Relaxed structures: KHS

In KHS, one S atom in 8 (site 2 of 2) was replaced by P, Cl or Se. All runs used one cell of 24 atoms, in which the atoms and the lattice relaxed.

KHS (Pmc21), relaxed in PBEsol (GPAW):
{"group": "Pmc2_1", "cell": {"a": 8.44, "b": 4.632, "c": 9.252}, "sites": [["H", "2a", 0, 0.0005, 0.413], ["H", "2b", 0.5, 0.1661, 0.5041], ["K", "4c", 0.2501, 0.4968, 0.2531], ["S", "2a", 0, 0.0033, 0.766], ["S", "2b", 0.5, 0.4597, 0.5032]]}

P substituting for S (site 2 of 2) in KHS (Pmc21), 1 in 8, spin-polarized, relaxed in PBEsol (GPAW):
24
Lattice="0 -9.2151 0.071 8.3817 -4.6075 0.0355 0 4.5369 9.5114" pbc="T T T"
H 4.191 -3.89 0.18
S 4.191 -2.53 0.184
K 2.116 -6.945 2.288
K 6.266 -6.945 2.288
S 0.026 -4.618 2.531
S 8.356 -4.618 2.531
K 2.118 -2.292 2.519
K 6.264 -2.292 2.519
H 8.377 -9.245 3.925
H 0.005 -0.03 3.854
S 4.191 -1.939 4.839
P 4.191 -6.782 4.854
H 4.191 -5.333 4.876
H 4.191 -0.577 4.855
K 2.108 -2.393 7.14
K 6.274 -2.393 7.14
K 6.256 -7.028 7.426
S 0.016 -4.711 7.411
S 8.365 -4.711 7.411
K 2.126 2.187 7.355
H 0.038 -4.68 8.771
H 8.344 -4.68 8.771
H 4.191 -3.984 9.493
S 4.191 -2.625 9.47

Se substituting for S (site 2 of 2) in KHS (Pmc21), 1 in 8, relaxed in PBEsol (GPAW):
24
Lattice="0 -9.2411 0.0321 8.4873 -4.6205 0.0161 0 4.5884 9.3338" pbc="T T T"
H 4.244 -3.873 0.083
S 4.244 -2.513 0.09
K 2.099 -6.915 2.276
K 6.389 -6.915 2.276
S 8.486 -9.226 2.446
K 2.131 -2.297 2.397
K 6.356 -2.297 2.397
S 0.002 0.015 2.414
H 8.478 -9.244 3.806
H 0.009 -0.003 3.774
Se 4.244 -6.838 4.723
H 4.244 -5.351 4.746
S 4.244 -2.116 4.719
H 4.244 -0.755 4.738
K 2.122 -2.356 7.031
K 6.365 -2.356 7.031
K 2.102 2.26 7.14
K 6.386 -6.981 7.172
S 0.002 -4.668 7.263
S 8.485 -4.668 7.263
H 0.005 -4.647 8.624
H 8.482 -4.647 8.624
S 4.244 -2.534 9.332
H 4.244 -3.894 9.356
